Relaxed structures: Ru2GaP

Films of Ru2GaP with (100) faces were cut to different thicknesses. Each has the bulk's composition, and bare surfaces. Indices refer to the conventional cell of the ordered crystal (P21). The in-plane lattice was held at the bulk's, and all atoms relaxed.

Ru2GaP (P21), relaxed in PBEsol (VASP):
{"group": "P2_1", "cell": {"a": 4.715, "b": 4.766, "c": 4.804, "beta": 94.37}, "sites": [["Ga", "2a", 0.4177, 0.3442, 0.8372], ["P", "2a", 0.0933, 0.1722, 0.3243], ["Ru", "2a", 0.1098, 0.6159, 0.1225], ["Ru", "2a", 0.3545, 0.8678, 0.6215]]}

Ru2GaP (P21), relaxed in r2SCAN (GPAW):
{"group": "P2_1", "cell": {"a": 4.744, "b": 4.795, "c": 4.842, "beta": 94.38}, "sites": [["Ga", "2a", 0.4187, 0.3428, 0.836], ["P", "2a", 0.0929, 0.1736, 0.3221], ["Ru", "2a", 0.112, 0.6136, 0.1193], ["Ru", "2a", 0.3514, 0.87, 0.62]]}

The (100) surface of Ru2GaP (P21), 4.7 Å film, relaxed in PBEsol (VASP):
8
Lattice="4.8043 0 0 0 4.7657 0 0 0 16.9275" pbc="T T F"
Ga 4.089 4.051 6.551
Ru 3.288 1.679 7.101
P 1.678 3.143 7.791
Ru 1.009 0.659 7.873
P 3.845 0.76 9.137
Ru 4.514 3.042 9.055
Ru 2.235 4.062 9.826
Ga 1.434 1.668 10.377

The (100) surface of Ru2GaP (P21), 9.4 Å film, relaxed in PBEsol (VASP):
16
Lattice="4.8043 0 0 0 4.7657 0 0 0 21.6288" pbc="T T F"
Ga 4.108 4.03 6.522
Ru 3.233 1.696 7.114
Ru 0.986 0.593 7.912
P 1.791 3.203 7.936
Ru 4.607 3.029 9.036
P 3.781 0.761 9.075
Ru 2.261 4.106 10.147
Ga 1.327 1.645 10.326
Ga 4.555 4.028 11.303
Ru 3.621 1.724 11.482
Ru 1.275 0.646 12.592
P 2.101 3.144 12.553
P 4.091 0.82 13.692
Ru 0.091 2.976 13.717
Ru 2.65 4.079 14.515
Ga 1.775 1.647 15.107

The (100) surface of Ru2GaP (P21), 14.1 Å film, relaxed in PBEsol (VASP):
24
Lattice="4.8043 0 0 0 4.7657 0 0 0 26.3302" pbc="T T F"
Ga 4.123 4.03 6.509
Ru 3.217 1.706 7.081
Ru 0.974 0.581 7.919
P 1.799 3.201 7.954
P 3.753 0.768 9.032
Ru 4.608 2.998 9.033
Ru 2.276 4.128 10.139
Ga 1.306 1.649 10.393
Ga 4.578 4.019 11.258
Ru 3.586 1.734 11.507
Ru 1.267 0.57 12.65
P 2.231 3.208 12.696
P 4.01 0.826 13.634
Ru 0.17 2.953 13.68
Ru 2.656 4.117 14.823
Ga 1.663 1.636 15.072
Ga 0.131 4.032 15.937
Ru 3.965 1.745 16.192
Ru 1.634 0.616 17.298
P 2.488 3.151 17.298
P 4.443 0.818 18.376
Ru 0.463 2.964 18.411
Ru 3.025 4.089 19.249
Ga 2.119 1.648 19.822

The (100) surface of Ru2GaP (P21), 14.1 Å film, relaxed in r2SCAN (GPAW):
24
Lattice="4.8424 0 0 0 4.7949 0 0 0 26.3302" pbc="T T F"
Ga 4.166 4.049 6.477
Ru 3.208 1.756 7.027
Ru 0.951 0.555 7.886
P 1.795 3.217 7.933
P 3.772 0.794 8.968
Ru 4.658 2.981 9.017
Ru 2.309 4.171 10.096
Ga 1.318 1.653 10.394
Ga 4.609 4.042 11.23
Ru 3.603 1.761 11.512
Ru 1.263 0.557 12.639
P 2.24 3.231 12.703
P 4.051 0.834 13.627
Ru 0.185 2.955 13.691
Ru 2.688 4.159 14.818
Ga 1.682 1.645 15.1
Ga 0.131 4.05 15.936
Ru 3.982 1.774 16.234
Ru 1.633 0.584 17.313
P 2.519 3.191 17.362
P 4.496 0.82 18.397
Ru 0.497 2.953 18.444
Ru 3.083 4.154 19.303
Ga 2.125 1.652 19.853
